Relaxed structures: Sc2ZrAl6

One point defect at a time was put into Sc2ZrAl6: Al-on-Sc antisite; Zr vacancy; Al-on-Zr antisite. The perfect cell has 54 atoms. Its lattice was held, and the atoms relaxed.

Sc2ZrAl6 (P6/mmm), relaxed in r2SCAN+D3(BJ):
{"group": "P6/mmm", "cell": {"a": 7.645, "c": 3.166}, "sites": [["Al", "6k", 0, 0.3338, 0.5], ["Sc", "2c", "1/3", "2/3", 0], ["Zr", "1a", 0, 0, 0]]}

A neutral Al-on-Sc antisite in Sc2ZrAl6 (P6/mmm), 54-atom cell, relaxed in r2SCAN:
{"group": "R32", "cell": {"a": 13.304, "c": 19.142}, "sites": [["Al", "3b", 0, 0, 0.5], ["Al", "18f", 0.11, 0.5548, 0.0895], ["Al", "18f", 0.1101, 0.2205, 0.2501], ["Al", "18f", 0.1102, 0.2209, 0.7481], ["Al", "18f", 0.1105, 0.5552, 0.2441], ["Al", "18f", 0.1107, 0.8893, 0.0817], ["Al", "18f", 0.1108, 0.5551, 0.5862], ["Sc", "3a", 0, 0, 0], ["Sc", "6c", 0, 0, 0.1656], ["Sc", "6c", 0, 0, 0.3414], ["Sc", "9d", 0, 0.3373, 0], ["Sc", "9e", 0, 0.3397, 0.5], ["Zr", "9d", 0, 0.6628, 0], ["Zr", "9e", 0, 0.6609, 0.5]]}

A neutral Al-on-Sc antisite in Sc2ZrAl6 (P6/mmm), 54-atom cell, relaxed in PBEsol:
{"group": "R32", "cell": {"a": 13.273, "c": 18.938}, "sites": [["Al", "3b", 0, 0, 0.5], ["Al", "18f", 0.1098, 0.5547, 0.0885], ["Al", "18f", 0.1101, 0.555, 0.2449], ["Al", "18f", 0.1102, 0.2205, 0.2504], ["Al", "18f", 0.1103, 0.2212, 0.7483], ["Al", "18f", 0.1106, 0.8893, 0.082], ["Al", "18f", 0.1109, 0.2224, 0.9188], ["Sc", "3a", 0, 0, 0], ["Sc", "6c", 0, 0, 0.166], ["Sc", "6c", 0, 0, 0.3411], ["Sc", "9d", 0, 0.3366, 0], ["Sc", "9e", 0, 0.339, 0.5], ["Zr", "9d", 0, 0.6635, 0], ["Zr", "9e", 0, 0.6615, 0.5]]}

A neutral Al-on-Sc antisite in Sc2ZrAl6 (P6/mmm), 54-atom cell, relaxed in r2SCAN+D3(BJ):
{"group": "R32", "cell": {"a": 13.241, "c": 18.995}, "sites": [["Al", "3b", 0, 0, 0.5], ["Al", "18f", 0.1101, 0.2205, 0.2501], ["Al", "18f", 0.1101, 0.5548, 0.0893], ["Al", "18f", 0.1101, 0.2209, 0.7481], ["Al", "18f", 0.1105, 0.5551, 0.2443], ["Al", "18f", 0.1107, 0.2214, 0.0818], ["Al", "18f", 0.1108, 0.2224, 0.9193], ["Sc", "3a", 0, 0, 0], ["Sc", "6c", 0, 0, 0.1657], ["Sc", "6c", 0, 0, 0.3412], ["Sc", "9d", 0, 0.3372, 0], ["Sc", "9e", 0, 0.3396, 0.5], ["Zr", "9d", 0, 0.663, 0], ["Zr", "9e", 0, 0.661, 0.5]]}

A neutral Zr vacancy in Sc2ZrAl6 (P6/mmm), 54-atom cell, relaxed in r2SCAN:
{"group": "R-3m", "cell": {"a": 13.304, "c": 19.142}, "sites": [["Al", "18h", 0.1098, 0.5549, 0.2477], ["Al", "18h", 0.1102, 0.2204, 0.0763], ["Al", "18h", 0.1103, 0.2207, 0.2482], ["Al", "18h", 0.1108, 0.2215, 0.9234], ["Al", "18h", 0.1108, 0.2216, 0.751], ["Al", "18h", 0.111, 0.5555, 0.0857], ["Sc", "18f", 0, 0.3389, 0], ["Sc", "18g", 0, 0.3363, 0.5], ["Zr", "3b", 0, 0, 0.5], ["Zr", "6c", 0, 0, 0.1611], ["Zr", "6c", 0, 0, 0.3358]]}

A neutral Zr vacancy in Sc2ZrAl6 (P6/mmm), 54-atom cell, relaxed in PBEsol:
{"group": "R-3m", "cell": {"a": 13.273, "c": 18.938}, "sites": [["Al", "18h", 0.11, 0.555, 0.248], ["Al", "18h", 0.1102, 0.2205, 0.0766], ["Al", "18h", 0.1104, 0.2209, 0.2482], ["Al", "18h", 0.1107, 0.2215, 0.9229], ["Al", "18h", 0.1109, 0.2218, 0.7512], ["Al", "18h", 0.1111, 0.2222, 0.4184], ["Sc", "18f", 0, 0.3384, 0], ["Sc", "18g", 0, 0.3358, 0.5], ["Zr", "3b", 0, 0, 0.5], ["Zr", "6c", 0, 0, 0.1614], ["Zr", "6c", 0, 0, 0.3351]]}

A neutral Zr vacancy in Sc2ZrAl6 (P6/mmm), 54-atom cell, relaxed in r2SCAN+D3(BJ):
{"group": "R-3m", "cell": {"a": 13.241, "c": 18.995}, "sites": [["Al", "18h", 0.1098, 0.5549, 0.2479], ["Al", "18h", 0.1102, 0.2204, 0.0764], ["Al", "18h", 0.1104, 0.2208, 0.2481], ["Al", "18h", 0.1107, 0.2214, 0.9234], ["Al", "18h", 0.1109, 0.2218, 0.751], ["Al", "18h", 0.111, 0.5555, 0.0855], ["Sc", "18f", 0, 0.3389, 0], ["Sc", "18g", 0, 0.3362, 0.5], ["Zr", "3b", 0, 0, 0.5], ["Zr", "6c", 0, 0, 0.1611], ["Zr", "6c", 0, 0, 0.3355]]}

A neutral Al-on-Zr antisite in Sc2ZrAl6 (P6/mmm), 54-atom cell, relaxed in r2SCAN:
{"group": "R-3m", "cell": {"a": 13.304, "c": 19.142}, "sites": [["Al", "3a", 0, 0, 0], ["Al", "18h", 0.1092, 0.5546, 0.5901], ["Al", "18h", 0.11, 0.555, 0.7436], ["Al", "18h", 0.1101, 0.2201, 0.7504], ["Al", "18h", 0.1101, 0.5551, 0.0865], ["Al", "18h", 0.1104, 0.2207, 0.2481], ["Al", "18h", 0.111, 0.2219, 0.5811], ["Sc", "18f", 0, 0.3398, 0], ["Sc", "18g", 0, 0.3377, 0.5], ["Zr", "3b", 0, 0, 0.5], ["Zr", "6c", 0, 0, 0.1567], ["Zr", "6c", 0, 0, 0.3358]]}

A neutral Al-on-Zr antisite in Sc2ZrAl6 (P6/mmm), 54-atom cell, relaxed in PBEsol:
{"group": "R-3m", "cell": {"a": 13.273, "c": 18.938}, "sites": [["Al", "3a", 0, 0, 0], ["Al", "18h", 0.109, 0.5545, 0.5892], ["Al", "18h", 0.1096, 0.5548, 0.7443], ["Al", "18h", 0.11, 0.2201, 0.7508], ["Al", "18h", 0.1104, 0.5552, 0.0859], ["Al", "18h", 0.1105, 0.221, 0.2483], ["Al", "18h", 0.1108, 0.2216, 0.5814], ["Sc", "18f", 0, 0.3391, 0], ["Sc", "18g", 0, 0.3369, 0.5], ["Zr", "3b", 0, 0, 0.5], ["Zr", "6c", 0, 0, 0.1569], ["Zr", "6c", 0, 0, 0.3353]]}

A neutral Al-on-Zr antisite in Sc2ZrAl6 (P6/mmm), 54-atom cell, relaxed in r2SCAN+D3(BJ):
{"group": "R-3m", "cell": {"a": 13.241, "c": 18.995}, "sites": [["Al", "3a", 0, 0, 0], ["Al", "18h", 0.1093, 0.5546, 0.5899], ["Al", "18h", 0.11, 0.555, 0.7437], ["Al", "18h", 0.1101, 0.2203, 0.7505], ["Al", "18h", 0.1102, 0.5551, 0.0863], ["Al", "18h", 0.1104, 0.2208, 0.248], ["Al", "18h", 0.111, 0.222, 0.5813], ["Sc", "18f", 0, 0.3397, 0], ["Sc", "18g", 0, 0.3376, 0.5], ["Zr", "3b", 0, 0, 0.5], ["Zr", "6c", 0, 0, 0.1569], ["Zr", "6c", 0, 0, 0.3356]]}
